Computed properties of Sc3Ru2Cu (Cmmm)

Sc3Ru2Cu was modelled from Sc3Ru2Ni (Cmmm) by replacing Ni by Cu.

Method
The geometry is from r2SCAN (500 eV cutoff) under symmetry constraints. Values from PBEsol follow a separate relaxation.

Computing times, on virtual CPUs of a shared AMD EPYC server
Method | k-points | One run
r2SCAN | 10×10×13 | 1.9 min on 1 CPU
PBEsol | 10×10×13 | 61 s on 1 CPU
r2SCAN+rVV10 | 10×10×13 | 84 s on 1 CPU
HSE06 | 8×8×11 | 58 s on 8 CPUs
One run is the wall time to compute the 6-atom cell from scratch, at fixed geometry with those k-points, plus any analysis of its bands, orbitals and charges, which differs between methods.

The plasma energy is the unscreened one, from the bands' slopes on the Fermi surface, which was sampled on a fine grid of its own, and not on the k-mesh. It is not the plasmon's energy, which is shifted by transitions between bands. Among metals that have been measured, Drude fits to optical data mostly come within 10% of such values for simple and noble metals. They are up to about 40% lower for transition metals and their compounds, and lower still for strongly correlated ones. The mean over directions is a root mean square. The resistivity is only the part that phonons cause in a perfect, ordered crystal, by the Boltzmann equation with harmonic phonons and no thermal expansion. In tests, half of 74 compounds measured 1.1 to 2 times r2SCAN's value, or 1.2 to 2.1 times PBEsol's, in part from their defects. A quarter measured more, carbides often several times as much, and a few about a third less than was computed. The mean over directions is the inverse of the mean conductivity, and is near a polycrystal's value.

Properties
Property | r2SCAN | PBEsol
Formation energy (eV/atom) | −0.551 | −0.485
Volume per atom (Å³) | 16.45 | 16.04
Resistivity from phonons at 300 K (mean over directions), in μΩ cm | 9.58 | 9.84
Drude plasma energy (mean over directions), in eV | 4.37 | 4.33

It has no band gap in r2SCAN, and the states at the Fermi level are mainly Sc d and Ru d. It has none in HSE06 either.

Stability
At 0 K, r2SCAN finds no imaginary vibration in a supercell of 216 atoms.

Structure
data_Sc3Ru2Cu
_symmetry_space_group_name_H-M 'Cmmm'
_symmetry_Int_Tables_number 65
_cell_length_a 4.523
_cell_length_b 13.44
_cell_length_c 3.248
_cell_angle_alpha 90
_cell_angle_beta 90
_cell_angle_gamma 90
loop_
_atom_site_label
_atom_site_fract_x
_atom_site_fract_y
_atom_site_fract_z
Sc1 0 0 0
Sc2 0 0.3285 0
Cu1 0 0.5 0.5
Ru1 0 0.1638 0.5